Crystal record: NaLiMo2O6 (R32)

This crystal was derived from NaMoO3 (R3c) by relaxing it anew from a structure of space group R3c, then replacing 50% of the Na by Li in an ordered pattern.

The geometry is from PBEsol (VASP, 520 eV cutoff) under symmetry constraints. Values from the machine-learned potential PET-MAD-S 1.6 follow a separate relaxation.

Computing times, on virtual CPUs of a shared server
Method | k-points | One run
PBEsol (VASP) | 8×8×8 | 2.8 min on 2 CPUs
PET-MAD-S 1.6 | n/a | under 1 s on 1 CPU
One run is the wall time to compute the 10-atom cell from scratch, at fixed geometry with those k-points, plus any analysis of its bands, orbitals and charges, which differs between methods.

A machine-learned potential finds that this structure, once disturbed, distorts and gains at least 7 meV per atom. The density of states is a broadened average over interpolated bands, and can be 20% or more from the value at the Fermi level itself.

Trigonal, R32 (No. 155, hexagonal axes), with a = 5.325 Å, c = 13.329 Å
O 9d (0, 0.4199, 0), 9e (0, 0.5632, 1/2)
Li 3a (0, 0, 0)
Na 3b (0, 0, 1/2)
Mo 6c (0, 0, 0.2501)

Method | Formation energy (eV/atom) | Volume per atom (Å³) | Bulk modulus (GPa) | Density of states within 0.4 eV of E_F (states/eV per atom)
PBEsol | −2.122 | 10.91 | n/a | 0.24
PET-MAD-S 1.6 | n/a | 10.80 | 134 | n/a

It has no band gap in PBEsol, and the states at the Fermi level are mainly Mo d and O p.

At 0 K, PET-MAD-S 1.6 finds it unstable, with imaginary vibration at the zone centre (down to 75i cm⁻¹).